Computed properties of K4CuAgSb2 (C2/m)

This crystal was derived from K2AgSb (C2221) by replacing 50% of the Ag by Cu in an ordered pattern.

HSE06: hybrid DFT (VASP), gave the structure
r2SCAN: meta-GGA DFT (VASP), relaxed for itself
SevenNet-l3i5: machine-learned potential, relaxed for itself
mBJ: DFT with a model potential (VASP), at the HSE06 geometry

Computing times, on virtual CPUs of a shared AMD EPYC server
Method | k-points | One run
HSE06 (VASP) | 2×2×2 | 5.7 min on 4 CPUs
r2SCAN (VASP) | 4×4×4 | 3.5 min on 6 CPUs
mBJ (VASP) | 4×4×4 | 24 min on 2 CPUs
DD-RSH-CAM (VASP) | 2×2×3 | 3.5 min on 6 CPUs
SevenNet-l3i5 | n/a | under 1 s on 1 CPU
One run is the wall time to compute the 8-atom cell from scratch, at fixed geometry with those k-points, plus any analysis of its bands, orbitals and charges, which differs between methods. One run of DD-RSH-CAM (VASP) leaves out the run for its permittivity. Semilocal runs correct the energies, forces and stresses of HSE06 (VASP) for a coarse k-mesh, and a single run's time leaves them out.

Spin-orbit coupling is left out of the properties listed below, though the crystal holds Sb. The HSE06 k-mesh is coarse, which can put its gap about 0.1 eV off.

Property | HSE06 | r2SCAN | SevenNet-l3i5 | mBJ
Band gap (eV) | 1.73 | 1.37 | n/a | 1.81
Formation energy (eV/atom) | −0.440 | −0.458 | −0.385 | n/a
Volume per atom (Å³) | 33.96 | 33.35 | 34.18 | n/a
Bulk modulus (GPa) | 19 | 19 | 16 | n/a
Harmonic-mean electron mass (m_e) | n/a | 0.411 | n/a | 0.497
Harmonic-mean hole mass (m_e) | n/a | 1.43 | n/a | 2.07
Shear modulus (GPa) | 9 | 9 | 7 | n/a
Debye temperature from elasticity (K) | 168 | 167 | 146 | n/a

In HSE06 the gap is indirect. Local-orbital LDA in the program SIESTA disagrees on the volume per atom, giving 29.78 Å³.

At 0 K, PBEsol in the program VASP finds no imaginary vibration at the zone centre, though SevenNet-l3i5 finds it unstable, with imaginary vibration at the zone centre (down to 29i cm⁻¹).

data_K4CuAgSb2
_symmetry_space_group_name_H-M 'C2/m'
_symmetry_Int_Tables_number 12
_cell_length_a 8.197
_cell_length_b 10.559
_cell_length_c 6.279
_cell_angle_alpha 90
_cell_angle_beta 91.56
_cell_angle_gamma 90
loop_
_atom_site_label
_atom_site_fract_x
_atom_site_fract_y
_atom_site_fract_z
K1 0.1484 0.1704 0.2505
Cu1 0 0.5 0
Ag1 0 0.5 0.5
Sb1 0.7546 0 0.2376